Relaxed structures: Hf2ZrPd9

One point defect at a time was put into Hf2ZrPd9: Pd vacancy (site 2 of 4); Zr-on-Pd antisite (site 3 of 4); Pd vacancy (site 4 of 4). The perfect cell has 24 atoms. Its lattice was held, and the atoms relaxed.

A neutral Pd vacancy (site 2 of 4) in Hf2ZrPd9 (P4/mmm), 24-atom cell, relaxed in r2SCAN:
{"group": "Fmmm", "cell": {"a": 7.974, "b": 7.974, "c": 23.921}, "sites": [["Hf", "16n", 0.2442, 0, 0.0818], ["Pd", "4b", 0, 0, 0.5], ["Pd", "8c", 0, 0.25, 0.25], ["Pd", "8e", 0.25, 0.25, 0], ["Pd", "8i", 0, 0, 0.1655], ["Pd", "8i", 0, 0, 0.3347], ["Pd", "16j", 0.25, 0.25, 0.1654], ["Pd", "16m", 0, 0.2483, 0.0823], ["Zr", "8d", 0.25, 0, 0.25]]}

A neutral Pd vacancy (site 2 of 4) in Hf2ZrPd9 (P4/mmm), 24-atom cell, relaxed in PBEsol:
{"group": "Fmmm", "cell": {"a": 7.921, "b": 7.921, "c": 23.764}, "sites": [["Hf", "16n", 0.2438, 0, 0.0818], ["Pd", "4b", 0, 0, 0.5], ["Pd", "8c", 0, 0.25, 0.25], ["Pd", "8e", 0.25, 0.25, 0], ["Pd", "8i", 0, 0, 0.1657], ["Pd", "8i", 0, 0, 0.3345], ["Pd", "16j", 0.25, 0.25, 0.1656], ["Pd", "16m", 0, 0.2494, 0.0825], ["Zr", "8d", 0.25, 0, 0.25]]}

A neutral Zr-on-Pd antisite (site 3 of 4) in Hf2ZrPd9 (P4/mmm), 24-atom cell, relaxed in r2SCAN:
{"group": "I4mm", "cell": {"a": 5.638, "c": 23.921}, "sites": [["Hf", "4b", 0, 0.5, 0.1672], ["Hf", "4b", 0, 0.5, 0.3334], ["Pd", "2a", 0, 0, 0.3334], ["Pd", "2a", 0, 0, 0.497], ["Pd", "2a", 0, 0, 0.6673], ["Pd", "2a", 0, 0, 0.8355], ["Pd", "2a", 0, 0, 0.9997], ["Pd", "8c", 0.2442, 0.2442, 0.5825], ["Pd", "8c", 0.2452, 0.2452, 0.7515], ["Pd", "8c", 0.2499, 0.2499, 0.916], ["Zr", "2a", 0, 0, 0.166], ["Zr", "4b", 0, 0.5, 0.4999]]}

A neutral Zr-on-Pd antisite (site 3 of 4) in Hf2ZrPd9 (P4/mmm), 24-atom cell, relaxed in PBEsol:
{"group": "I4mm", "cell": {"a": 5.601, "c": 23.764}, "sites": [["Hf", "4b", 0, 0.5, 0.1671], ["Hf", "4b", 0, 0.5, 0.3335], ["Pd", "2a", 0, 0, 0.3334], ["Pd", "2a", 0, 0, 0.4972], ["Pd", "2a", 0, 0, 0.6672], ["Pd", "2a", 0, 0, 0.8355], ["Pd", "2a", 0, 0, 0.9997], ["Pd", "8c", 0.2445, 0.2445, 0.5824], ["Pd", "8c", 0.2453, 0.2453, 0.7514], ["Pd", "8c", 0.2499, 0.2499, 0.9162], ["Zr", "2a", 0, 0, 0.1661], ["Zr", "4b", 0, 0.5, 0.4998]]}

A neutral Pd vacancy (site 4 of 4) in Hf2ZrPd9 (P4/mmm), 24-atom cell, relaxed in r2SCAN:
23
Lattice="-3.9868 3.9868 0 -3.9868 -3.9868 0 0 -3.9868 11.9606" pbc="T T T"
Zr -3.987 -3.925 0.042
Zr -3.987 -0.061 0.042
Pd -5.976 1.993 0.006
Pd -1.997 1.993 0.006
Pd -5.98 0 2.009
Pd -1.993 0 2.009
Pd -3.987 1.993 2.006
Hf -3.987 -3.943 3.962
Pd -5.969 -1.993 3.979
Pd -2.004 -1.993 3.979
Hf -3.987 -0.044 3.962
Pd -3.987 -1.993 5.967
Pd -5.98 0 5.965
Pd -1.993 0 5.965
Pd -3.987 1.993 5.963
Hf -3.987 -3.983 7.975
Pd -5.981 -1.993 7.964
Pd -1.993 -1.993 7.964
Hf -3.987 -0.003 7.975
Pd -3.987 -5.98 9.961
Pd -5.98 -3.987 9.965
Pd -1.993 -3.987 9.965
Pd -3.987 -1.993 9.967

A neutral Pd vacancy (site 4 of 4) in Hf2ZrPd9 (P4/mmm), 24-atom cell, relaxed in PBEsol:
23
Lattice="-3.9605 3.9605 0 -3.9605 -3.9605 0 0 -3.9605 11.8819" pbc="T T T"
Zr -3.96 -3.899 0.043
Zr -3.96 -0.062 0.043
Pd -5.932 1.98 0.006
Pd -1.989 1.98 0.006
Pd -5.941 0 1.992
Pd -1.98 0 1.992
Pd -3.96 1.98 1.989
Hf -3.96 -3.912 3.93
Hf -3.96 -0.049 3.93
Pd -5.938 -1.98 3.953
Pd -1.983 -1.98 3.953
Pd -3.96 -1.98 5.926
Pd -5.941 0 5.925
Pd -1.98 0 5.925
Pd -3.96 1.98 5.925
Hf -3.96 -3.958 7.923
Pd -5.941 -1.98 7.914
Pd -1.98 -1.98 7.914
Hf -3.96 -0.002 7.923
Pd -3.96 -5.941 9.901
Pd -5.941 -3.96 9.905
Pd -1.98 -3.96 9.905
Pd -3.96 -1.98 9.905
